TiPtAgIn (F-43m)

TiPtAgIn was built from TiPdAgGa (F-43m; itself made from TiPdZn2 by substitution) by replacing Ga by In, then replacing Pd by Pt.

Method
We optimised the atoms and lattice with plane-wave PBEsol in VASP, keeping the symmetry. For comparison we relaxed it with the machine-learned potential PET-OMat-S.

Computing times, on virtual CPUs of a shared server
Method | k-points | One run
PBEsol (VASP) | 11×11×11 | 74 s on 1 CPU
revTPSS (VASP) | 11×11×11 | 80 s on 2 CPUs
PET-OMat-S | n/a | under 1 s on 1 CPU
One run is the wall time to compute the 4-atom cell from scratch, at fixed geometry with those k-points, plus any analysis of its bands, orbitals and charges, which differs between methods.

A machine-learned potential finds that this structure, once disturbed, distorts and gains at least 132 meV per atom. The density of states is a broadened average over interpolated bands, and can be 20% or more from the value at the Fermi level itself. The Fermi velocity is from interpolated bands, which at times puts it 10 to 20% too low.

Structure
{"space_group": "F-43m (No. 216)", "abc_angstrom": [6.434, 6.434, 6.434], "angles": [90, 90, 90], "sites": [["Ti", "4a", 0, 0, 0], ["In", "4d", 0.25, 0.25, 0.75], ["Pt", "4b", 0, 0, 0.5], ["Ag", "4c", 0.25, 0.25, 0.25]]}

Stability
At 0 K, PET-OMat-S finds almost no stiffness against one strain.

Properties
Method | Formation energy (eV/atom) | Volume per atom (Å³) | Density of states at E_F (states/eV per atom) | Mean Fermi velocity (10⁵ m/s)
PBEsol | −0.259 | 16.65 | 0.62 | 2.7
PET-OMat-S | −0.232 | 17.43 | n/a | n/a

It has no band gap in PBEsol, and the states at the Fermi level are mainly Ti d.